Crystal record: Be2Zn3S3Se2 (R3m)

This crystal was derived from Mg2Zn3S3Se2 (R3m; itself made from ZnS by substitution) by replacing Mg by Be.

The geometry is from PBEsol (VASP, 450 eV cutoff) under symmetry constraints. Single-point runs followed with r2SCAN (VASP) and PBE+D3 (Quantum ESPRESSO). Values from the machine-learned potential MACE-MPA-0+D3(BJ) follow a separate relaxation.

Computing times, on virtual CPUs of a shared server
Method | k-points | One run
PBEsol (VASP) | 7×7×7 | not given
PBE+D3 (Quantum ESPRESSO) | 7×7×7 | 4.6 min on 4 CPUs
r2SCAN (VASP) | 7×7×7 | not given
MACE-MPA-0+D3(BJ) | n/a | under 1 s on 1 CPU
One run is the wall time to compute the 10-atom cell from scratch, at fixed geometry with those k-points, plus any analysis of its bands, orbitals and charges, which differs between methods.

The formation energy's elemental references include the S8 molecule.

data_Be2Zn3S3Se2
_symmetry_space_group_name_H-M 'R3m'
_symmetry_Int_Tables_number 160
_cell_length_a 3.72
_cell_length_b 3.72
_cell_length_c 46.007
_cell_angle_alpha 90
_cell_angle_beta 90
_cell_angle_gamma 120
loop_
_atom_site_label
_atom_site_fract_x
_atom_site_fract_y
_atom_site_fract_z
Be1 0 0 0.5364
Be2 0 0 0.2669
S1 0 0 0.6817
S2 0 0 0.0832
S3 0 0 0.9465
Zn1 0 0 0.7319
Zn2 0 0 0.133
Zn3 0 0 0.9969
Se1 0 0 0.4882
Se2 0 0 0.2185

At 0 K, PBEsol finds no imaginary vibration at the zone centre.

Property | Method and value
Band gap (eV) | PBEsol gives 2.01, r2SCAN gives 2.68, PBE+D3 gives 2.11
Formation energy (eV/atom) | PBEsol gives −0.781, MACE-MPA-0+D3(BJ) gives −0.807
Volume per atom (Å³) | PBEsol gives 18.38, MACE-MPA-0+D3(BJ) gives 18.57
Bulk modulus (GPa) | MACE-MPA-0+D3(BJ) gives 79
Harmonic-mean electron mass (m_e) | PBE+D3 gives 0.220
Harmonic-mean hole mass (m_e) | r2SCAN gives 0.49, PBE+D3 gives 0.46

In PBEsol the gap is direct; the valence edge is mainly Se p; the conduction edge is mainly S s and Zn s.